Relaxed structures: WMoS2Se2

In a sheet of WMoS2Se2, one Se atom in 12 (next to 2 Mo and 1 W) was replaced by Br or Sb. All runs used one cell of 36 atoms, in which the atoms and the in-plane lattice relaxed.

A sheet of WMoS2Se2, relaxed in vdW-DF2 (VASP):
36
Lattice="-5.8207 10.0791 0 -5.8207 -10.0791 0 0 0 16.2745" pbc="T T F"
Se -4.848 -5.04 6.499
Se -7.764 -3.36 6.491
Se -1.944 -3.36 6.491
Se -10.669 -1.68 6.499
Se -4.848 -1.68 6.499
Se -7.764 0 6.491
Se -1.944 0 6.491
Se -10.669 1.68 6.499
Se -4.848 1.68 6.499
Se -7.764 3.36 6.491
Se -1.944 3.36 6.491
Se -4.848 5.04 6.499
Mo -6.8 -5.04 8.227
W -9.692 -3.36 8.238
W -3.871 -3.36 8.238
Mo -6.8 -1.68 8.227
Mo -0.979 -1.68 8.227
W -9.692 0 8.238
W -3.871 0 8.238
Mo -6.8 1.68 8.227
Mo -0.979 1.68 8.227
W -9.692 3.36 8.238
W -3.871 3.36 8.238
Mo -6.8 5.04 8.227
S -4.844 -5.04 9.779
S -7.768 -3.36 9.781
S -1.947 -3.36 9.781
S -10.665 -1.68 9.779
S -4.844 -1.68 9.779
S -7.768 0 9.781
S -1.947 0 9.781
S -10.665 1.68 9.779
S -4.844 1.68 9.779
S -7.768 3.36 9.781
S -1.947 3.36 9.781
S -4.844 5.04 9.779

Br substituting for Se (next to 2 Mo and 1 W) in a sheet of WMoS2Se2, 1 in 12, relaxed in r2SCAN (our DFT code) (doubtful: the k-mesh, or the interpolation on it, may be too coarse):
36
Lattice="-5.6437 9.7749 0 -5.6437 -9.7749 0 0 0 16.2745" pbc="T T F"
Br -7.533 0 6.432
Se -4.718 -8.141 6.542
Se -4.696 -4.896 6.55
Se -7.528 -3.28 6.536
Se -1.881 -3.257 6.543
Se -4.686 -1.644 6.54
Se -1.898 0 6.545
Se -4.686 1.644 6.54
Se -7.528 3.28 6.536
Se -1.881 3.257 6.543
Se -4.696 4.896 6.55
Se -4.718 8.141 6.542
Mo -6.585 -4.883 8.228
W -3.759 -3.263 8.235
W -9.397 -3.246 8.234
Mo -6.568 -1.672 8.222
Mo -0.945 -1.619 8.227
W -9.441 0 8.235
W -3.775 0 8.234
Mo -0.945 1.619 8.227
Mo -6.568 1.672 8.222
W -9.397 3.246 8.234
W -3.759 3.263 8.235
Mo -6.585 4.883 8.228
S -4.693 -4.896 9.747
S -1.884 -3.257 9.747
S -4.703 -1.641 9.75
S -7.524 0 9.691
S -1.901 0 9.747
S -4.703 1.641 9.75
S -1.884 3.257 9.747
S -4.693 4.896 9.747
S -7.522 -3.258 9.751
S -10.348 -1.616 9.752
S -10.348 1.616 9.752
S -7.522 3.258 9.751

Br substituting for Se (next to 2 Mo and 1 W) in a sheet of WMoS2Se2, 1 in 12, relaxed in PBEsol (our DFT code) (doubtful: the k-mesh, or the interpolation on it, may be too coarse):
36
Lattice="-5.5481 9.6151 0 -5.5481 -9.6151 0 0 0 16.2745" pbc="T T F"
Br -7.432 0 6.402
Se -4.636 -8.006 6.517
Se -4.62 -4.817 6.538
Se -7.395 -3.214 6.515
Se -1.848 -3.202 6.525
Se -4.608 -1.617 6.526
Se -1.866 0 6.529
Se -4.608 1.617 6.526
Se -7.395 3.214 6.515
Se -1.848 3.202 6.525
Se -4.62 4.817 6.538
Se -4.636 8.006 6.517
Mo -6.482 -4.807 8.232
W -9.231 -3.187 8.236
W -3.69 -3.21 8.24
Mo -6.469 -1.623 8.228
Mo -0.927 -1.595 8.229
W -9.264 0 8.223
W -3.716 0 8.24
Mo -6.469 1.623 8.228
Mo -0.927 1.595 8.229
W -9.231 3.187 8.236
W -3.69 3.21 8.24
Mo -6.482 4.807 8.232
S -7.398 0 9.724
S -7.393 -6.414 9.765
S -4.619 -4.82 9.759
S -7.384 -3.199 9.766
S -10.17 -1.584 9.764
S -4.633 -1.615 9.765
S -1.862 0 9.76
S -10.17 1.584 9.764
S -4.633 1.615 9.765
S -7.384 3.199 9.766
S -4.619 4.82 9.759
S -7.393 6.414 9.765

Br substituting for Se (next to 2 Mo and 1 W) in a sheet of WMoS2Se2, 1 in 12, relaxed in vdW-DF2 (VASP) (doubtful: the k-mesh, or the interpolation on it, may be too coarse):
36
Lattice="-5.8387 10.1121 0 -5.8387 -10.1121 0 0 0 16.2745" pbc="T T F"
Br -7.793 0 6.36
Se -4.879 -8.423 6.506
Se -4.856 -5.067 6.512
Se -7.789 -3.394 6.497
Se -1.948 -3.369 6.503
Se -4.848 -1.701 6.504
Se -1.966 0 6.505
Se -4.848 1.701 6.504
Se -7.789 3.394 6.497
Se -1.948 3.369 6.503
Se -4.856 5.067 6.512
Se -4.879 8.423 6.506
Mo -6.814 -5.054 8.234
W -9.719 -3.357 8.244
W -3.885 -3.377 8.244
Mo -6.795 -1.736 8.23
Mo -0.982 -1.677 8.233
W -9.771 0 8.247
W -3.903 0 8.244
Mo -6.795 1.736 8.23
Mo -0.982 1.677 8.233
W -9.719 3.357 8.244
W -3.885 3.377 8.244
Mo -6.814 5.054 8.234
S -7.786 0 9.709
S -4.852 -5.066 9.78
S -7.783 -3.373 9.786
S -1.951 -3.37 9.78
S -10.705 -1.67 9.786
S -4.862 -1.698 9.783
S -1.969 0 9.78
S -10.705 1.67 9.786
S -4.862 1.698 9.783
S -7.783 3.373 9.786
S -1.951 3.37 9.78
S -4.852 5.066 9.78

Br substituting for Se (next to 2 Mo and 1 W) in a sheet of WMoS2Se2, 1 in 12, relaxed in HSE06 (VASP) (doubtful: the k-mesh, or the interpolation on it, may be too coarse):
36
Lattice="-5.5776 9.6667 0 -5.5776 -9.6667 0 0 0 16.2745" pbc="T T F"
Br -7.445 0 6.442
Se -4.664 -8.051 6.541
Se -7.437 -3.244 6.536
Se -1.857 -3.219 6.544
Se -4.632 -1.627 6.537
Se -1.874 0 6.548
Se -4.632 1.627 6.537
Se -7.437 3.244 6.536
Se -1.857 3.219 6.544
Se -4.664 8.051 6.541
Se -4.645 -4.842 6.551
Se -4.645 4.842 6.551
Mo -6.511 -4.828 8.228
W -9.286 -3.209 8.234
W -3.714 -3.225 8.235
Mo -6.493 -1.654 8.222
Mo -0.932 -1.601 8.227
W -9.328 0 8.234
W -3.734 0 8.234
Mo -0.932 1.601 8.227
Mo -6.493 1.654 8.222
W -9.286 3.209 8.234
W -3.714 3.225 8.235
Mo -6.511 4.828 8.228
S -4.643 -4.841 9.746
S -7.43 -3.223 9.75
S -1.858 -3.221 9.745
S -4.651 -1.623 9.749
S -7.432 0 9.696
S -1.876 0 9.744
S -4.651 1.623 9.749
S -7.43 3.223 9.75
S -1.858 3.221 9.745
S -4.643 4.841 9.746
S -10.228 -1.597 9.751
S -10.228 1.597 9.751

Sb substituting for Se (next to 2 Mo and 1 W) in a sheet of WMoS2Se2, 1 in 12, relaxed in r2SCAN (our DFT code) (doubtful: the k-mesh, or the interpolation on it, may be too coarse):
36
Lattice="-5.6317 9.7512 0 -5.6317 -9.7512 0 0 0 16.2745" pbc="T T F"
Sb -7.504 0 6.186
Se -1.879 -3.25 6.54
Se -7.513 -3.247 6.538
Se -10.32 -1.624 6.548
Se -4.694 -1.624 6.546
Se -1.881 0 6.545
Se -10.32 1.624 6.548
Se -4.694 1.624 6.546
Se -7.513 3.247 6.538
Se -1.879 3.25 6.54
Se -4.692 -4.878 6.551
Se -4.692 4.878 6.551
Mo -6.581 -4.877 8.232
W -3.745 -3.25 8.241
W -9.375 -3.245 8.241
Mo -6.585 -1.618 8.23
Mo -0.946 -1.628 8.232
W -9.367 0 8.243
W -3.752 0 8.239
Mo -6.585 1.618 8.23
Mo -0.946 1.628 8.232
W -9.375 3.245 8.241
W -3.745 3.25 8.241
Mo -6.581 4.877 8.232
S -7.511 0 9.745
S -4.689 -4.878 9.753
S -7.513 -3.251 9.761
S -1.883 -3.25 9.761
S -10.322 -1.624 9.759
S -4.689 -1.627 9.757
S -1.885 0 9.755
S -10.322 1.624 9.759
S -4.689 1.627 9.757
S -7.513 3.251 9.761
S -1.883 3.25 9.761
S -4.689 4.878 9.753

Sb substituting for Se (next to 2 Mo and 1 W) in a sheet of WMoS2Se2, 1 in 12, relaxed in PBEsol (our DFT code) (doubtful: the k-mesh, or the interpolation on it, may be too coarse):
36
Lattice="-5.5523 9.6167 0 -5.5523 -9.6167 0 0 0 16.2745" pbc="T T F"
Sb -7.396 0 6.17
Se -4.628 -4.813 6.539
Se -7.404 -3.2 6.529
Se -1.85 -3.205 6.532
Se -10.174 -1.599 6.536
Se -4.634 -1.6 6.533
Se -1.853 0 6.536
Se -10.174 1.599 6.536
Se -4.634 1.6 6.533
Se -7.404 3.2 6.529
Se -1.85 3.205 6.532
Se -4.628 4.813 6.539
Mo -6.485 -4.809 8.233
W -9.243 -3.197 8.242
W -3.696 -3.205 8.241
Mo -6.493 -1.593 8.236
Mo -0.931 -1.604 8.233
W -9.233 0 8.248
W -3.706 0 8.24
Mo -6.493 1.593 8.236
Mo -0.931 1.604 8.233
W -9.243 3.197 8.242
W -3.696 3.205 8.241
Mo -6.485 4.809 8.233
S -4.629 -8.018 9.769
S -4.626 -4.812 9.761
S -7.399 -3.206 9.768
S -1.852 -3.205 9.766
S -4.63 -1.607 9.767
S -7.401 0 9.762
S -1.856 0 9.76
S -4.63 1.607 9.767
S -7.399 3.206 9.768
S -1.852 3.205 9.766
S -4.626 4.812 9.761
S -4.629 8.018 9.769

Sb substituting for Se (next to 2 Mo and 1 W) in a sheet of WMoS2Se2, 1 in 12, relaxed in vdW-DF2 (VASP) (doubtful: the k-mesh, or the interpolation on it, may be too coarse):
36
Lattice="-5.8438 10.1238 0 -5.8438 -10.1238 0 0 0 16.2745" pbc="T T F"
Sb -7.781 0 6.154
Se -4.871 -5.059 6.52
Se -7.801 -3.386 6.5
Se -1.954 -3.374 6.511
Se -10.707 -1.689 6.519
Se -4.865 -1.688 6.513
Se -1.94 0 6.508
Se -10.707 1.689 6.519
Se -4.865 1.688 6.513
Se -7.801 3.386 6.5
Se -1.954 3.374 6.511
Se -4.871 5.059 6.52
Mo -6.829 -5.066 8.245
Mo -6.838 -1.701 8.229
Mo -0.982 -1.691 8.244
W -3.874 0 8.245
Mo -6.838 1.701 8.229
Mo -0.982 1.691 8.244
Mo -6.829 5.066 8.245
W -9.73 -3.378 8.25
W -3.888 -3.373 8.254
W -9.725 0 8.256
W -9.73 3.378 8.25
W -3.888 3.373 8.254
S -7.791 0 9.744
S -4.865 -5.06 9.783
S -7.808 -3.386 9.784
S -1.958 -3.372 9.79
S -10.706 -1.691 9.784
S -4.862 -1.677 9.773
S -1.95 0 9.784
S -10.706 1.691 9.784
S -4.862 1.677 9.773
S -7.808 3.386 9.784
S -1.958 3.372 9.79
S -4.865 5.06 9.783

Sb substituting for Se (next to 2 Mo and 1 W) in a sheet of WMoS2Se2, 1 in 12, relaxed in HSE06 (VASP) (doubtful: the k-mesh, or the interpolation on it, may be too coarse):
36
Lattice="-5.5694 9.6491 0 -5.5694 -9.6491 0 0 0 16.2745" pbc="T T F"
Sb -7.416 0 6.189
Se -7.427 -3.215 6.541
Se -1.856 -3.216 6.543
Se -4.646 -1.607 6.546
Se -1.858 0 6.548
Se -4.646 1.607 6.546
Se -7.427 3.215 6.541
Se -1.856 3.216 6.543
Se -4.642 -4.829 6.553
Se -10.207 -1.606 6.55
Se -10.207 1.606 6.55
Se -4.642 4.829 6.553
Mo -6.507 -4.826 8.232
W -9.269 -3.209 8.241
W -3.705 -3.217 8.24
Mo -6.515 -1.602 8.231
Mo -0.935 -1.611 8.231
W -9.264 0 8.247
W -3.713 0 8.238
Mo -6.515 1.602 8.231
Mo -0.935 1.611 8.231
W -9.269 3.209 8.241
W -3.705 3.217 8.24
Mo -6.507 4.826 8.232
S -7.424 0 9.746
S -1.862 0 9.749
S -4.643 -8.044 9.759
S -4.64 -4.828 9.751
S -7.425 -3.218 9.758
S -1.859 -3.216 9.756
S -4.642 -1.61 9.754
S -4.642 1.61 9.754
S -7.425 3.218 9.758
S -1.859 3.216 9.756
S -4.64 4.828 9.751
S -4.643 8.044 9.759
